Relaxed structures: Fe3AlC

A uniaxial stress strained Fe3AlC along [001]. Positive strain is tensile. Indices refer to the conventional cell of the ordered crystal (Pm-3m). The atoms and the rest of the lattice relaxed, so that the only stress is the imposed one.

Fe3AlC (Pm-3m), -0.75% uniaxial strain along [001], spin-polarized, relaxed in PBEsol (VASP):
{"group": "P4/mmm", "cell": {"a": 3.718, "c": 3.685}, "sites": [["Al", "1a", 0, 0, 0], ["C", "1d", 0.5, 0.5, 0.5], ["Fe", "1c", 0.5, 0.5, 0], ["Fe", "2e", 0, 0.5, 0.5]]}

Fe3AlC (Pm-3m), +0.75% uniaxial strain along [001], spin-polarized, relaxed in PBEsol (VASP):
{"group": "P4/mmm", "cell": {"a": 3.708, "c": 3.741}, "sites": [["Al", "1a", 0, 0, 0], ["C", "1d", 0.5, 0.5, 0.5], ["Fe", "1c", 0.5, 0.5, 0], ["Fe", "2e", 0, 0.5, 0.5]]}

Fe3AlC (Pm-3m), +1.5% uniaxial strain along [001], spin-polarized, relaxed in PBEsol (VASP):
{"group": "P4/mmm", "cell": {"a": 3.703, "c": 3.768}, "sites": [["Al", "1a", 0, 0, 0], ["C", "1d", 0.5, 0.5, 0.5], ["Fe", "1c", 0.5, 0.5, 0], ["Fe", "2e", 0, 0.5, 0.5]]}

Fe3AlC (Pm-3m), +1.5% uniaxial strain along [001], other dimensions held, spin-polarized, relaxed in PBEsol (VASP):
{"group": "P4/mmm", "cell": {"a": 3.713, "c": 3.768}, "sites": [["Al", "1a", 0, 0, 0], ["C", "1d", 0.5, 0.5, 0.5], ["Fe", "1c", 0.5, 0.5, 0], ["Fe", "2e", 0, 0.5, 0.5]]}
